Monoclinic Ti8Cd3Cu from first principles

Ti8Cd3Cu was built from Ti2Cu (I4/mmm) by replacing 75% of the Cu by Cd in an ordered pattern.

Method
VASP relaxed the cell in r2SCAN, with PBE PAW potentials (Ti_sv, Cu, Cd), a 500 eV cutoff, Gaussian smearing of 0.1 eV. A copy was also relaxed with PBEsol (VASP) and the machine-learned potential PET-MAD-S 1.6.

Computing times, on virtual CPUs of a shared Intel Xeon server
Method | k-points | One run
r2SCAN (VASP) | 6×6×6 | 4.5 min on 16 CPUs
PBEsol (VASP) | 6×6×6 | 2.6 min on 8 CPUs
PET-MAD-S 1.6 | n/a | under 1 s on 1 CPU
One run is the wall time to compute the 12-atom cell from scratch, at fixed geometry with those k-points, plus any analysis of its bands, orbitals and charges, which differs between methods.

The cell's proportions changed by 25% as it relaxed. The density of states is a broadened average over interpolated bands, and can be 20% or more from the value at the Fermi level itself.

Properties
Property | r2SCAN | PBEsol | PET-MAD-S 1.6
Formation energy (eV/atom) | −0.057 | −0.067 | −0.054
Volume per atom (Å³) | 17.49 | 16.93 | 17.40
Bulk modulus (GPa) | n/a | n/a | 101
Density of states within 0.4 eV of E_F (states/eV per atom) | 0.76 | 0.84 | n/a

It has no band gap in r2SCAN, and the states at the Fermi level are mainly Ti d.

Stability
At 0 K, PET-MAD-S 1.6 finds no imaginary vibration at the zone centre.

Structure
The crystal is monoclinic (C2/m). Its primitive cell in POSCAR format:
Ti8Cd3Cu
1.0
-1.4189 1.4189 -6.529
-0.0096 5.6703 0.0009
5.6703 -0.0096 -0.0009
Ti Cd Cu
8 3 1
Direct
0.3509 0.1648 0.8352
0.3493 0.1652 0.34
0.3493 0.66 0.8348
0.3481 0.6602 0.3398
0.6491 0.8352 0.1648
0.6507 0.8348 0.66
0.6507 0.34 0.1652
0.6519 0.3398 0.6602
0 0 0
0 0 0.5
0 0.5 0
0 0.5 0.5